Relaxed structures: C29H23OP

Hydrostatic pressure was applied to C29H23OP. The atoms and the lattice relaxed at each pressure.

C29H23OP (Cc), at 0.5 GPa, relaxed in r2SCAN+D3(BJ):
{"group": "Cc", "cell": {"a": 15.407, "b": 9.517, "c": 14.842, "beta": 107.52}, "sites": [["C", "4a", 0.0191, 0.3241, 0.6343], ["C", "4a", 0.0249, 0.0051, 0.4638], ["C", "4a", 0.0269, 0.0896, 0.0357], ["C", "4a", 0.0609, 0.3833, 0.5716], ["C", "4a", 0.0642, 0.218, 0.6955], ["C", "4a", 0.1096, 0.3362, 0.2438], ["C", "4a", 0.1099, 0.246, 0.3173], ["C", "4a", 0.1455, 0.3354, 0.5695], ["C", "4a", 0.1491, 0.1709, 0.6936], ["C", "4a", 0.1738, 0.2449, 0.9413], ["C", "4a", 0.1893, 0.1758, 0.3676], ["C", "4a", 0.1894, 0.3594, 0.2197], ["C", "4a", 0.1898, 0.2287, 0.6304], ["C", "4a", 0.196, 0.3765, 0.9143], ["C", "4a", 0.2385, 0.166, 0.0071], ["C", "4a", 0.268, 0.1992, 0.3437], ["C", "4a", 0.2681, 0.2913, 0.2704], ["C", "4a", 0.2829, 0.4303, 0.954], ["C", "4a", 0.3266, 0.2183, 0.0458], ["C", "4a", 0.3481, 0.3512, 0.0193], ["C", "4a", 0.3608, 0.1351, 0.3908], ["C", "4a", 0.3616, 0.3059, 0.2572], ["C", "4a", 0.3878, 0.0652, 0.3104], ["C", "4a", 0.3899, 0.1551, 0.2411], ["C", "4a", 0.403, 0.089, 0.8171], ["C", "4a", 0.4235, 0.3528, 0.3521], ["C", "4a", 0.4241, 0.2592, 0.4246], ["C", "4a", 0.4727, 0.4767, 0.3711], ["C", "4a", 0.4755, 0.2873, 0.5167], ["H", "4a", 0.028, 0.4693, 0.5262], ["H", "4a", 0.0338, 0.1723, 0.7457], ["H", "4a", 0.0473, 0.389, 0.205], ["H", "4a", 0.0483, 0.2307, 0.3364], ["H", "4a", 0.0634, 0.1019, 0.4803], ["H", "4a", 0.0683, 0.0678, 0.1073], ["H", "4a", 0.1058, 0.2038, 0.9114], ["H", "4a", 0.1455, 0.4373, 0.8623], ["H", "4a", 0.1772, 0.3821, 0.5208], ["H", "4a", 0.1831, 0.0885, 0.7418], ["H", "4a", 0.1896, 0.1052, 0.4248], ["H", "4a", 0.1897, 0.43, 0.1627], ["H", "4a", 0.2209, 0.0641, 0.0292], ["H", "4a", 0.2557, 0.1911, 0.6283], ["H", "4a", 0.3004, 0.4667, 0.4338], ["H", "4a", 0.3444, 0.1406, 0.8302], ["H", "4a", 0.3608, 0.0636, 0.4479], ["H", "4a", 0.3616, 0.378, 0.2004], ["H", "4a", 0.414, 0.1325, 0.7538], ["H", "4a", 0.4159, 0.3932, 0.0491], ["H", "4a", 0.461, 0.1137, 0.8786], ["H", "4a", 0.47, 0.4502, 0.8144], ["H", "4a", 0.4741, 0.215, 0.5724], ["O", "4a", 0.3963, 0.0415, 0.6074], ["P", "4a", 0.4077, 0.111, 0.1313]]}

C29H23OP (Cc), at 1 GPa, relaxed in r2SCAN+D3(BJ):
{"group": "Cc", "cell": {"a": 15.325, "b": 9.362, "c": 14.736, "beta": 107.65}, "sites": [["C", "4a", 0.0196, 0.3264, 0.6334], ["C", "4a", 0.0257, 0.0108, 0.464], ["C", "4a", 0.0286, 0.0854, 0.0367], ["C", "4a", 0.0616, 0.3862, 0.5703], ["C", "4a", 0.0652, 0.2192, 0.6957], ["C", "4a", 0.1087, 0.3367, 0.2432], ["C", "4a", 0.1095, 0.2464, 0.3181], ["C", "4a", 0.1468, 0.3379, 0.5688], ["C", "4a", 0.1508, 0.1718, 0.6944], ["C", "4a", 0.1717, 0.2434, 0.9405], ["C", "4a", 0.1887, 0.3595, 0.2185], ["C", "4a", 0.1894, 0.1753, 0.3689], ["C", "4a", 0.1918, 0.2303, 0.6307], ["C", "4a", 0.1937, 0.377, 0.9129], ["C", "4a", 0.2372, 0.1635, 0.0067], ["C", "4a", 0.2679, 0.2911, 0.27], ["C", "4a", 0.2682, 0.1983, 0.3443], ["C", "4a", 0.2812, 0.4321, 0.9526], ["C", "4a", 0.3258, 0.2167, 0.045], ["C", "4a", 0.3471, 0.3518, 0.0181], ["C", "4a", 0.3616, 0.1335, 0.392], ["C", "4a", 0.3618, 0.3061, 0.2568], ["C", "4a", 0.3884, 0.0618, 0.3112], ["C", "4a", 0.3906, 0.1529, 0.2414], ["C", "4a", 0.4024, 0.0952, 0.818], ["C", "4a", 0.4238, 0.3547, 0.3522], ["C", "4a", 0.425, 0.26, 0.4256], ["C", "4a", 0.4727, 0.4811, 0.3708], ["C", "4a", 0.4771, 0.2893, 0.5182], ["H", "4a", 0.0285, 0.4735, 0.5242], ["H", "4a", 0.0346, 0.1729, 0.7461], ["H", "4a", 0.0459, 0.39, 0.2042], ["H", "4a", 0.0479, 0.2321, 0.3379], ["H", "4a", 0.064, 0.1095, 0.4802], ["H", "4a", 0.0707, 0.063, 0.1087], ["H", "4a", 0.1034, 0.2015, 0.9106], ["H", "4a", 0.1427, 0.4385, 0.8606], ["H", "4a", 0.1787, 0.3851, 0.5197], ["H", "4a", 0.185, 0.0885, 0.7434], ["H", "4a", 0.1888, 0.4301, 0.1605], ["H", "4a", 0.19, 0.1046, 0.4271], ["H", "4a", 0.2198, 0.0602, 0.0296], ["H", "4a", 0.2582, 0.1925, 0.629], ["H", "4a", 0.2984, 0.4632, 0.4322], ["H", "4a", 0.3426, 0.1461, 0.8302], ["H", "4a", 0.3616, 0.379, 0.1994], ["H", "4a", 0.3616, 0.0614, 0.4497], ["H", "4a", 0.4138, 0.14, 0.7546], ["H", "4a", 0.4152, 0.3947, 0.048], ["H", "4a", 0.4599, 0.1214, 0.8806], ["H", "4a", 0.4692, 0.445, 0.8132], ["H", "4a", 0.4761, 0.2165, 0.5746], ["O", "4a", 0.3956, 0.0471, 0.6071], ["P", "4a", 0.4077, 0.1079, 0.1309]]}

C29H23OP (Cc), at 1 GPa, relaxed in HSE06+D3(BJ):
{"group": "Cc", "cell": {"a": 15.327, "b": 9.369, "c": 14.734, "beta": 107.56}, "sites": [["C", "4a", 0.0197, 0.3252, 0.6338], ["C", "4a", 0.0252, 0.01, 0.4637], ["C", "4a", 0.0274, 0.0854, 0.0361], ["C", "4a", 0.0616, 0.3844, 0.5707], ["C", "4a", 0.0652, 0.2187, 0.6961], ["C", "4a", 0.1092, 0.3362, 0.2423], ["C", "4a", 0.1096, 0.2458, 0.3164], ["C", "4a", 0.1468, 0.3367, 0.5695], ["C", "4a", 0.1505, 0.1715, 0.6949], ["C", "4a", 0.1722, 0.2444, 0.9416], ["C", "4a", 0.1891, 0.1754, 0.3676], ["C", "4a", 0.1892, 0.3597, 0.2183], ["C", "4a", 0.1914, 0.2296, 0.6314], ["C", "4a", 0.1942, 0.3778, 0.9143], ["C", "4a", 0.2375, 0.1646, 0.0073], ["C", "4a", 0.268, 0.2916, 0.2698], ["C", "4a", 0.268, 0.1989, 0.3437], ["C", "4a", 0.2816, 0.4322, 0.9534], ["C", "4a", 0.326, 0.2174, 0.0452], ["C", "4a", 0.3473, 0.3521, 0.0187], ["C", "4a", 0.3612, 0.1349, 0.3915], ["C", "4a", 0.3618, 0.3065, 0.2569], ["C", "4a", 0.3884, 0.0633, 0.3112], ["C", "4a", 0.3904, 0.154, 0.2415], ["C", "4a", 0.4028, 0.0932, 0.818], ["C", "4a", 0.4237, 0.355, 0.352], ["C", "4a", 0.4244, 0.2608, 0.4251], ["C", "4a", 0.4728, 0.4805, 0.3707], ["C", "4a", 0.4759, 0.29, 0.5175], ["H", "4a", 0.0284, 0.4709, 0.5244], ["H", "4a", 0.0347, 0.1728, 0.7467], ["H", "4a", 0.0466, 0.3891, 0.2029], ["H", "4a", 0.0476, 0.2308, 0.3355], ["H", "4a", 0.0637, 0.1082, 0.4801], ["H", "4a", 0.0691, 0.0629, 0.1081], ["H", "4a", 0.1039, 0.2028, 0.9121], ["H", "4a", 0.1433, 0.4394, 0.8621], ["H", "4a", 0.1787, 0.3839, 0.5205], ["H", "4a", 0.1847, 0.0885, 0.7439], ["H", "4a", 0.1895, 0.4306, 0.1606], ["H", "4a", 0.1895, 0.1043, 0.4254], ["H", "4a", 0.2201, 0.0613, 0.0298], ["H", "4a", 0.2579, 0.192, 0.6298], ["H", "4a", 0.2989, 0.4635, 0.4329], ["H", "4a", 0.3435, 0.1449, 0.8304], ["H", "4a", 0.3612, 0.063, 0.4492], ["H", "4a", 0.3618, 0.379, 0.1994], ["H", "4a", 0.414, 0.1376, 0.7544], ["H", "4a", 0.4154, 0.3946, 0.0481], ["H", "4a", 0.4607, 0.1187, 0.8801], ["H", "4a", 0.4698, 0.4458, 0.8133], ["H", "4a", 0.4744, 0.2172, 0.5737], ["O", "4a", 0.3963, 0.0455, 0.6077], ["P", "4a", 0.4078, 0.1091, 0.1312]]}

C29H23OP (Cc), at 2 GPa, relaxed in r2SCAN+D3(BJ):
{"group": "Cc", "cell": {"a": 15.209, "b": 9.119, "c": 14.576, "beta": 107.85}, "sites": [["C", "4a", 0.0202, 0.3307, 0.6322], ["C", "4a", 0.0271, 0.019, 0.4642], ["C", "4a", 0.0312, 0.0793, 0.0381], ["C", "4a", 0.0624, 0.3909, 0.568], ["C", "4a", 0.0664, 0.2219, 0.6961], ["C", "4a", 0.1077, 0.3369, 0.2424], ["C", "4a", 0.1092, 0.2469, 0.3193], ["C", "4a", 0.1486, 0.3415, 0.5677], ["C", "4a", 0.1531, 0.1739, 0.6961], ["C", "4a", 0.1686, 0.2417, 0.9397], ["C", "4a", 0.1877, 0.3586, 0.2164], ["C", "4a", 0.1897, 0.1741, 0.3709], ["C", "4a", 0.1905, 0.378, 0.9106], ["C", "4a", 0.1944, 0.2328, 0.6316], ["C", "4a", 0.235, 0.1603, 0.0067], ["C", "4a", 0.2677, 0.2895, 0.2691], ["C", "4a", 0.2686, 0.1959, 0.3451], ["C", "4a", 0.2789, 0.4346, 0.9497], ["C", "4a", 0.3246, 0.2144, 0.0437], ["C", "4a", 0.3459, 0.3526, 0.0159], ["C", "4a", 0.3622, 0.306, 0.2563], ["C", "4a", 0.3628, 0.1304, 0.3938], ["C", "4a", 0.3894, 0.0559, 0.3126], ["C", "4a", 0.3916, 0.149, 0.2418], ["C", "4a", 0.4012, 0.1056, 0.8192], ["C", "4a", 0.4243, 0.3572, 0.3524], ["C", "4a", 0.4264, 0.2606, 0.4271], ["C", "4a", 0.4727, 0.4876, 0.3703], ["C", "4a", 0.4795, 0.2921, 0.5204], ["H", "4a", 0.0291, 0.4798, 0.5207], ["H", "4a", 0.0355, 0.1749, 0.7471], ["H", "4a", 0.0442, 0.3911, 0.203], ["H", "4a", 0.0478, 0.2346, 0.3404], ["H", "4a", 0.0654, 0.1205, 0.48], ["H", "4a", 0.0745, 0.0562, 0.1107], ["H", "4a", 0.0996, 0.199, 0.9103], ["H", "4a", 0.1385, 0.4407, 0.8579], ["H", "4a", 0.1808, 0.3892, 0.5181], ["H", "4a", 0.1875, 0.4292, 0.1569], ["H", "4a", 0.1876, 0.0892, 0.7465], ["H", "4a", 0.191, 0.1035, 0.4307], ["H", "4a", 0.2177, 0.0554, 0.0313], ["H", "4a", 0.2616, 0.1943, 0.6305], ["H", "4a", 0.2957, 0.4581, 0.4287], ["H", "4a", 0.3396, 0.1555, 0.8299], ["H", "4a", 0.3618, 0.3802, 0.1978], ["H", "4a", 0.3629, 0.0573, 0.4524], ["H", "4a", 0.4132, 0.1526, 0.7557], ["H", "4a", 0.4146, 0.3965, 0.0455], ["H", "4a", 0.4576, 0.1344, 0.8836], ["H", "4a", 0.468, 0.4375, 0.8114], ["H", "4a", 0.4792, 0.2183, 0.5779], ["O", "4a", 0.394, 0.0567, 0.607], ["P", "4a", 0.4074, 0.1027, 0.1301]]}
